Relaxed structures: Au5Zn4Ge

Films of Au5Zn4Ge with (110) faces were cut to different thicknesses. Each has the bulk's composition, and bare surfaces. Indices refer to the conventional cell of the ordered crystal (P4/mmm). The in-plane lattice was held at the bulk's, and all atoms relaxed.

The (110) surface of Au5Zn4Ge (P4/mmm), 4.5 Å film, relaxed in PBEsol:
20
Lattice="15.4089 0 0 0 4.5309 0 0 0 15.2657" pbc="T T F"
Zn 4.174 0 6.333
Zn 11.235 0 6.333
Au 0 2.265 6.312
Au 2.806 2.265 6.338
Au 12.603 2.265 6.338
Zn 1.378 0 6.45
Zn 14.031 0 6.45
Ge 7.704 0 6.735
Au 5.62 2.265 6.717
Au 9.789 2.265 6.717
Au 5.62 0 8.548
Au 9.789 0 8.548
Ge 7.704 2.265 8.531
Zn 1.378 2.265 8.816
Zn 14.031 2.265 8.816
Au 2.806 0 8.928
Au 12.603 0 8.928
Zn 4.174 2.265 8.933
Zn 11.235 2.265 8.933
Au 0 0 8.954

The (110) surface of Au5Zn4Ge (P4/mmm), 4.5 Å film, relaxed in r2SCAN:
20
Lattice="15.5412 0 0 0 4.5605 0 0 0 15.2657" pbc="T T F"
Zn 4.165 0 6.298
Zn 11.376 0 6.298
Au 0 2.28 6.292
Au 2.8 2.28 6.256
Au 12.741 2.28 6.256
Zn 1.379 0 6.411
Zn 14.162 0 6.411
Au 5.589 2.28 6.725
Au 9.953 2.28 6.725
Ge 7.771 0 6.802
Au 5.589 0 8.541
Au 9.953 0 8.541
Ge 7.771 2.28 8.463
Zn 1.379 2.28 8.855
Zn 14.162 2.28 8.855
Au 0 0 8.974
Au 2.8 0 9.01
Au 12.741 0 9.01
Zn 4.165 2.28 8.968
Zn 11.376 2.28 8.968

The (110) surface of Au5Zn4Ge (P4/mmm), 6.8 Å film, relaxed in PBEsol:
30
Lattice="15.4089 0 0 0 4.5309 0 0 0 17.5314" pbc="T T F"
Zn 1.444 0 6.344
Zn 13.965 0 6.344
Au 0 2.265 6.419
Au 2.889 2.265 6.429
Au 12.519 2.265 6.429
Zn 4.385 0 6.452
Ge 7.704 0 6.505
Zn 11.024 0 6.452
Au 5.831 2.265 6.613
Au 9.578 2.265 6.613
Au 0 0 8.766
Au 2.927 0 8.766
Au 6.023 0 8.766
Au 9.386 0 8.766
Au 12.482 0 8.766
Zn 1.448 2.265 8.766
Zn 4.352 2.265 8.766
Ge 7.704 2.265 8.766
Zn 11.057 2.265 8.766
Zn 13.961 2.265 8.766
Au 5.831 2.265 10.918
Au 9.578 2.265 10.918
Ge 7.704 0 11.026
Zn 4.385 0 11.079
Zn 11.024 0 11.079
Au 0 2.265 11.112
Au 2.889 2.265 11.103
Au 12.519 2.265 11.103
Zn 1.444 0 11.187
Zn 13.965 0 11.187

The (110) surface of Au5Zn4Ge (P4/mmm), 9.1 Å film, relaxed in PBEsol:
40
Lattice="15.4089 0 0 0 4.5309 0 0 0 19.7971" pbc="T T F"
Au 0 2.265 6.32
Zn 1.436 0 6.373
Zn 13.973 0 6.373
Au 2.896 2.265 6.398
Au 12.513 2.265 6.398
Zn 4.345 0 6.474
Ge 7.704 0 6.53
Zn 11.063 0 6.474
Au 5.771 2.265 6.58
Au 9.638 2.265 6.58
Ge 7.704 2.265 8.534
Zn 1.442 2.265 8.634
Zn 13.967 2.265 8.634
Au 0 0 8.837
Au 2.902 0 8.79
Au 6.015 0 8.803
Au 9.394 0 8.803
Au 12.507 0 8.79
Zn 4.409 2.265 8.809
Zn 11 2.265 8.809
Zn 4.409 0 10.988
Zn 11 0 10.988
Au 0 2.265 10.96
Au 2.902 2.265 11.007
Au 6.015 2.265 10.994
Au 9.394 2.265 10.994
Au 12.507 2.265 11.007
Zn 1.442 0 11.164
Zn 13.967 0 11.164
Ge 7.704 0 11.263
Au 5.771 0 13.217
Au 9.638 0 13.217
Zn 4.345 2.265 13.323
Ge 7.704 2.265 13.267
Zn 11.063 2.265 13.323
Au 2.896 0 13.399
Au 12.513 0 13.399
Zn 1.436 2.265 13.424
Zn 13.973 2.265 13.424
Au 0 0 13.477

The (110) surface of Au5Zn4Ge (P4/mmm), 9.1 Å film, relaxed in r2SCAN:
40
Lattice="15.5412 0 0 0 4.5605 0 0 0 19.7971" pbc="T T F"
Au 0 2.28 6.198
Zn 1.421 0 6.307
Zn 14.121 0 6.307
Au 2.871 2.28 6.28
Au 12.67 2.28 6.28
Zn 4.279 0 6.431
Zn 11.263 0 6.431
Ge 7.771 0 6.559
Au 5.702 2.28 6.592
Au 9.84 2.28 6.592
Ge 7.771 2.28 8.412
Zn 1.435 2.28 8.552
Zn 14.106 2.28 8.552
Au 2.888 0 8.795
Au 6.021 0 8.755
Au 9.52 0 8.755
Au 12.653 0 8.795
Au 0 0 8.858
Zn 4.419 2.28 8.851
Zn 11.122 2.28 8.851
Zn 4.419 0 10.946
Zn 11.122 0 10.946
Au 0 2.28 10.939
Au 2.888 2.28 11.002
Au 6.021 2.28 11.042
Au 9.52 2.28 11.042
Au 12.653 2.28 11.002
Zn 1.435 0 11.245
Zn 14.106 0 11.245
Ge 7.771 0 11.385
Au 5.702 0 13.205
Au 9.84 0 13.205
Ge 7.771 2.28 13.238
Zn 4.279 2.28 13.366
Zn 11.263 2.28 13.366
Au 2.871 0 13.517
Au 12.67 0 13.517
Zn 1.421 2.28 13.49
Zn 14.121 2.28 13.49
Au 0 0 13.599
